Relaxed structures: TaNbMoP3

Biaxial strain was applied to TaNbMoP3 in the (0001) plane. Positive strain is tensile. The atoms and the rest of the lattice relaxed, so that the only stress is the imposed one.

TaNbMoP3 (P3m1), -1% biaxial strain in the (0001) plane, relaxed in PBEsol (VASP):
{"group": "P3m1", "cell": {"a": 3.228, "c": 9.876}, "sites": [["Mo", "1a", 0, 0, 0.3333], ["Nb", "1a", 0, 0, 0.6632], ["P", "1b", "1/3", "2/3", 0.1731], ["P", "1b", "1/3", "2/3", 0.4941], ["P", "1b", "1/3", "2/3", 0.833], ["Ta", "1a", 0, 0, 0.0033]]}

TaNbMoP3 (P3m1), +1% biaxial strain in the (0001) plane, relaxed in PBEsol (VASP):
{"group": "P3m1", "cell": {"a": 3.294, "c": 9.726}, "sites": [["Mo", "1a", 0, 0, 0.3333], ["Nb", "1a", 0, 0, 0.6632], ["P", "1b", "1/3", "2/3", 0.1728], ["P", "1b", "1/3", "2/3", 0.4942], ["P", "1b", "1/3", "2/3", 0.8331], ["Ta", "1a", 0, 0, 0.0034]]}

TaNbMoP3 (P3m1), +2% biaxial strain in the (0001) plane, relaxed in PBEsol (VASP):
{"group": "P3m1", "cell": {"a": 3.326, "c": 9.653}, "sites": [["Mo", "1a", 0, 0, 0.3333], ["Nb", "1a", 0, 0, 0.6633], ["P", "1b", "1/3", "2/3", 0.1727], ["P", "1b", "1/3", "2/3", 0.4942], ["P", "1b", "1/3", "2/3", 0.8332], ["Ta", "1a", 0, 0, 0.0034]]}

TaNbMoP3 (P3m1), +2% biaxial strain in the (0001) plane, other dimensions held, relaxed in PBEsol (VASP):
{"group": "P3m1", "cell": {"a": 3.326, "c": 9.801}, "sites": [["Mo", "1a", 0, 0, 0.3332], ["Nb", "1a", 0, 0, 0.6632], ["P", "1b", "1/3", "2/3", 0.1728], ["P", "1b", "1/3", "2/3", 0.494], ["P", "1b", "1/3", "2/3", 0.8333], ["Ta", "1a", 0, 0, 0.0034]]}
